Relaxed structures: ZrMoS4

The amount of As in ZrMoS4 was varied, by putting it in place of one S atom (next to 3 Zr) in cells of 24 and 6 atoms. In each cell the atoms and the lattice relaxed.

As substituting for S (next to 3 Zr) in ZrMoS4 (P-6m2), 6.25% As, relaxed in PBE+D3(BJ) (VASP):
{"group": "P3m1", "cell": {"a": 6.629, "c": 12.171}, "sites": [["As", "1a", 0, 0, 0.3459], ["Mo", "1a", 0, 0, 0.9987], ["Mo", "3d", 0.0002, 0.5001, 0.9993], ["S", "1a", 0, 0, 0.6413], ["S", "1b", "1/3", "2/3", 0.1237], ["S", "1b", "1/3", "2/3", 0.8753], ["S", "3d", 0.0078, 0.5039, 0.6369], ["S", "3d", 0.3324, 0.1662, 0.1233], ["S", "3d", 0.3336, 0.1668, 0.8749], ["S", "3d", 0.5034, 0.0068, 0.3647], ["Zr", "1b", "1/3", "2/3", 0.4876], ["Zr", "3d", 0.3343, 0.1672, 0.51]]}

As substituting for S (next to 3 Zr) in ZrMoS4 (P-6m2), 6.25% As, relaxed in r2SCAN+rVV10 (VASP):
{"group": "P3m1", "cell": {"a": 6.714, "c": 12.423}, "sites": [["As", "1a", 0, 0, 0.3539], ["Mo", "1a", 0, 0, 0.999], ["Mo", "3d", 0.0001, 0.5, 0.9994], ["S", "1a", 0, 0, 0.6368], ["S", "1b", "1/3", "2/3", 0.1202], ["S", "1b", "1/3", "2/3", 0.8789], ["S", "3d", 0.0075, 0.5037, 0.6322], ["S", "3d", 0.3327, 0.1663, 0.1199], ["S", "3d", 0.3336, 0.1668, 0.8786], ["S", "3d", 0.5031, 0.0062, 0.3692], ["Zr", "1b", "1/3", "2/3", 0.4882], ["Zr", "3d", 0.3334, 0.1667, 0.5083]]}

As substituting for S (next to 3 Zr) in ZrMoS4 (P-6m2), 25% As, relaxed in PBE+D3(BJ) (VASP):
6
Lattice="3.236 0 0 -1.618 2.8025 0 0 0 12.7658" pbc="T T T"
S 0 1.868 1.457
As 1.618 0.934 4.467
Zr 0 1.868 6.654
S 1.618 0.934 8.271
S 0 1.868 11.149
Mo 1.618 0.934 12.683

As substituting for S (next to 3 Zr) in ZrMoS4 (P-6m2), 25% As, relaxed in r2SCAN+rVV10 (VASP):
6
Lattice="3.2712 0 0 -1.6356 2.833 0 0 0 13.1283" pbc="T T T"
S 0 1.889 1.432
As 1.636 0.944 4.673
Zr 0 1.889 6.85
S 1.636 0.944 8.449
S 0 1.889 11.51
Mo 1.636 0.944 13.034
